Relaxed structures: In2NP

In In2NP, every In atom was replaced by Al or Ga. Each began in the structure of In2NP, and the atoms and the lattice relaxed within its symmetry.

In2NP (P3m1), relaxed in LDA (VASP):
{"group": "P3m1", "cell": {"a": 3.793, "c": 12.56}, "sites": [["In", "1a", 0, 0, 0.0019], ["In", "1a", 0, 0, 0.5034], ["In", "1b", "1/3", "2/3", 0.2153], ["In", "1b", "1/3", "2/3", 0.788], ["N", "1a", 0, 0, 0.1723], ["N", "1b", "1/3", "2/3", 0.9592], ["P", "1a", 0, 0, 0.7019], ["P", "1b", "1/3", "2/3", 0.418]]}

In2NP (P3m1), relaxed in rSCAN (GPAW):
{"group": "P3m1", "cell": {"a": 3.845, "c": 12.623}, "sites": [["In", "1a", 0, 0, 0.0019], ["In", "1a", 0, 0, 0.5026], ["In", "1b", "1/3", "2/3", 0.216], ["In", "1b", "1/3", "2/3", 0.7868], ["N", "1a", 0, 0, 0.1722], ["N", "1b", "1/3", "2/3", 0.9588], ["P", "1a", 0, 0, 0.7027], ["P", "1b", "1/3", "2/3", 0.4192]]}

Al2NP (P3m1), relaxed in LDA (VASP):
{"group": "P3m1", "cell": {"a": 3.454, "c": 11.376}, "sites": [["Al", "1a", 0, 0, 0.003], ["Al", "1a", 0, 0, 0.502], ["Al", "1b", "1/3", "2/3", 0.2062], ["Al", "1b", "1/3", "2/3", 0.7972], ["N", "1a", 0, 0, 0.1668], ["N", "1b", "1/3", "2/3", 0.9633], ["P", "1a", 0, 0, 0.708], ["P", "1b", "1/3", "2/3", 0.4135]]}

Al2NP (P3m1), relaxed in BEEF-vdW (VASP):
{"group": "P3m1", "cell": {"a": 3.506, "c": 11.496}, "sites": [["Al", "1a", 0, 0, 0.0031], ["Al", "1a", 0, 0, 0.5016], ["Al", "1b", "1/3", "2/3", 0.2086], ["Al", "1b", "1/3", "2/3", 0.7952], ["N", "1a", 0, 0, 0.167], ["N", "1b", "1/3", "2/3", 0.9614], ["P", "1a", 0, 0, 0.7077], ["P", "1b", "1/3", "2/3", 0.4154]]}

Al2NP (P3m1), relaxed in rSCAN (GPAW):
{"group": "P3m1", "cell": {"a": 3.482, "c": 11.405}, "sites": [["Al", "1a", 0, 0, 0.0033], ["Al", "1a", 0, 0, 0.5013], ["Al", "1b", "1/3", "2/3", 0.2076], ["Al", "1b", "1/3", "2/3", 0.7959], ["N", "1a", 0, 0, 0.1668], ["N", "1b", "1/3", "2/3", 0.9621], ["P", "1a", 0, 0, 0.7081], ["P", "1b", "1/3", "2/3", 0.4149]]}

Ga2NP (P3m1), relaxed in LDA (VASP):
{"group": "P3m1", "cell": {"a": 3.478, "c": 11.516}, "sites": [["Ga", "1a", 0, 0, 0.0026], ["Ga", "1a", 0, 0, 0.5033], ["Ga", "1b", "1/3", "2/3", 0.216], ["Ga", "1b", "1/3", "2/3", 0.7884], ["N", "1a", 0, 0, 0.1702], ["N", "1b", "1/3", "2/3", 0.957], ["P", "1a", 0, 0, 0.7031], ["P", "1b", "1/3", "2/3", 0.4194]]}

Ga2NP (P3m1), relaxed in BEEF-vdW (VASP):
{"group": "P3m1", "cell": {"a": 3.576, "c": 11.753}, "sites": [["Ga", "1a", 0, 0, 0.0028], ["Ga", "1a", 0, 0, 0.5027], ["Ga", "1b", "1/3", "2/3", 0.2183], ["Ga", "1b", "1/3", "2/3", 0.7859], ["N", "1a", 0, 0, 0.1705], ["N", "1b", "1/3", "2/3", 0.9553], ["P", "1a", 0, 0, 0.7033], ["P", "1b", "1/3", "2/3", 0.4213]]}
